Relaxed structures: Zr6AgZn

In Zr6AgZn, every Ag atom was replaced by Cu, Au or Hg. Each began in the structure of Zr6AgZn, and the atoms and the lattice relaxed within its symmetry.

Zr6CuZn (Pm-3), relaxed in r2SCAN (VASP):
{"group": "Pm-3", "cell": {"a": 5.46}, "sites": [["Cu", "1a", 0, 0, 0], ["Zn", "1b", 0.5, 0.5, 0.5], ["Zr", "6f", 0, 0.5, 0.2482]]}

Zr6AuZn (Pm-3), relaxed in PBEsol (GPAW):
{"group": "Pm-3", "cell": {"a": 5.426}, "sites": [["Au", "1a", 0, 0, 0], ["Zn", "1b", 0.5, 0.5, 0.5], ["Zr", "6f", 0, 0.5, 0.2499]]}

Zr6HgZn (Pm-3), relaxed in PBEsol (GPAW):
{"group": "Pm-3", "cell": {"a": 5.464}, "sites": [["Hg", "1a", 0, 0, 0], ["Zn", "1b", 0.5, 0.5, 0.5], ["Zr", "6f", 0, 0.5, 0.2521]]}
